Zn8S2TeSe5 (Pm)

This crystal was derived from Hg4STe3 (R3m) by replacing Hg by Zn, then replacing 83.3% of the Te by Se in an ordered pattern.

Method
The geometry is from PBEsol (VASP, 450 eV cutoff) under symmetry constraints. Single-point runs followed with G0W0@PBE (VASP).

Computing times, on virtual CPUs of a shared AMD EPYC server
Method | k-points | One run
PBEsol (VASP) | 6×3×2 | 6.9 min on 2 CPUs
HSE06 (VASP) | 3×2×1 | 6.4 min on 4 CPUs
LC-ωPBE (VASP) | 3×2×1 | 6.4 min on 4 CPUs
G0W0@PBE (VASP) | 3×2×1 | 34 min on 16 CPUs
evGW@r2SCAN (VASP) | 3×2×1 | 48 min on 16 CPUs
One run is the wall time to compute the 16-atom cell from scratch, at fixed geometry with those k-points, plus any analysis of its bands, orbitals and charges, which differs between methods.

The G0W0@PBE gap is rough, as its basis and k-mesh aren't fully converged. Spin-orbit coupling is left out of the properties listed below, though the crystal holds Te. The formation energy's elemental references include the S8 molecule. Optical values are for the mean permittivity over polarisations, from direct transitions, broadened by 0.1 eV or more, and lack excitons, local fields and phonons. They have a k-mesh of their own (8×4×4), which can leave them a few per cent off. For G0W0@PBE they come from the transitions of PBEsol, all moved by the difference between the direct gaps, which can jump by a few tenths of an eV where that gap changes its k-point or its bands. The onset of absorption is not the band gap. In tests on known crystals, it was typically 23% too low in PBEsol and 8% too low in r2SCAN.

Structure
The crystal is monoclinic (Pm). Its primitive cell in POSCAR format:
Zn8S2TeSe5
1.0
-1.9904 -3.4475 0
-5.9614 3.4418 0.0039
1.9934 -1.1509 -12.9931
S Se Te Zn
2 5 1 8
Direct
0 0.6819 0.045
0.5 0.1827 0.0463
0.5 0.6811 0.5476
0 0.4322 0.2898
0.5 0.9268 0.2865
0 0.932 0.805
0.5 0.4392 0.8065
0 0.1825 0.5487
0 0.9978 0.9939
0.5 0.4993 0.9943
0.5 0.7474 0.7371
0 0.2487 0.748
0 0.505 0.4776
0.5 0.9761 0.4729
0 0.7402 0.2229
0.5 0.243 0.2261

Properties
Property | Method and value
Band gap (eV) | PBEsol gives 0.73, G0W0@PBE gives 1.82
Formation energy (eV/atom) | PBEsol gives −0.645
Volume per atom (Å³) | PBEsol gives 22.25
Onset of strong absorption (10 per μm), in eV | PBEsol gives 2.87, G0W0@PBE gives 3.65

In PBEsol the gap is direct in this ordered cell; the valence edge is mainly Te p and Se p; the conduction edge is mainly Zn s and Se s. evGW@r2SCAN tends to overestimate gaps. The self-consistent evGW@r2SCAN in the program VASP gives a band gap of 2.45 eV. LC-ωPBE typically makes a semiconductor's gap 4.5 eV too wide. The hybrid LC-ωPBE in the program VASP disagrees on the band gap, giving 6.76 eV.

Stability
Its PBEsol energy of mixing from Zn4STe3 and Zn4SSe3 in the R3m structure is +8 meV/atom.